Relaxed structures: AuCu3Sn4

In AuCu3Sn4, one Cu atom in 12 (next to 1 Au, 1 Cu and 6 Sn) was replaced by Mn or Fe. All runs used one cell of 32 atoms, in which the atoms and the lattice relaxed.

Mn substituting for Cu (next to 1 Au, 1 Cu and 6 Sn) in AuCu3Sn4 (P-3m1), 1 in 12, spin-polarized, relaxed in PBEsol:
{"group": "P3m1", "cell": {"a": 8.34, "c": 10.257}, "sites": [["Au", "1a", 0, 0, 0.503], ["Au", "3d", 0.5008, 0.0015, 0.4991], ["Cu", "1a", 0, 0, 0.7593], ["Cu", "1a", 0, 0, 0.9977], ["Cu", "3d", 0.0002, 0.5001, 0.7589], ["Cu", "3d", 0.0018, 0.5009, 0.0005], ["Cu", "3d", 0.5001, 0.0001, 0.2406], ["Mn", "1a", 0, 0, 0.2422], ["Sn", "1b", "1/3", "2/3", 0.3579], ["Sn", "1b", "1/3", "2/3", 0.8786], ["Sn", "1c", "2/3", "1/3", 0.1197], ["Sn", "1c", "2/3", "1/3", 0.6435], ["Sn", "3d", 0.1654, 0.3307, 0.1196], ["Sn", "3d", 0.1676, 0.3353, 0.6413], ["Sn", "3d", 0.3315, 0.1657, 0.3587], ["Sn", "3d", 0.335, 0.1675, 0.8808]]}

Fe substituting for Cu (next to 1 Au, 1 Cu and 6 Sn) in AuCu3Sn4 (P-3m1), 1 in 12, spin-polarized, relaxed in PBEsol:
{"group": "P3m1", "cell": {"a": 8.298, "c": 10.28}, "sites": [["Au", "1a", 0, 0, 0.5057], ["Au", "3d", 0.5008, 0.0017, 0.4972], ["Cu", "1a", 0, 0, 0.76], ["Cu", "1a", 0, 0, 0.9972], ["Cu", "3d", 0.0024, 0.5012, 0.0018], ["Cu", "3d", 0.5002, 0.0003, 0.759], ["Cu", "3d", 0.5003, 0.0006, 0.2406], ["Fe", "1a", 0, 0, 0.2422], ["Sn", "1b", "1/3", "2/3", 0.3565], ["Sn", "1b", "1/3", "2/3", 0.8784], ["Sn", "1c", "2/3", "1/3", 0.1203], ["Sn", "1c", "2/3", "1/3", 0.6433], ["Sn", "3d", 0.1618, 0.3237, 0.1227], ["Sn", "3d", 0.1687, 0.3374, 0.6418], ["Sn", "3d", 0.3232, 0.1616, 0.3554], ["Sn", "3d", 0.3366, 0.1683, 0.8804]]}
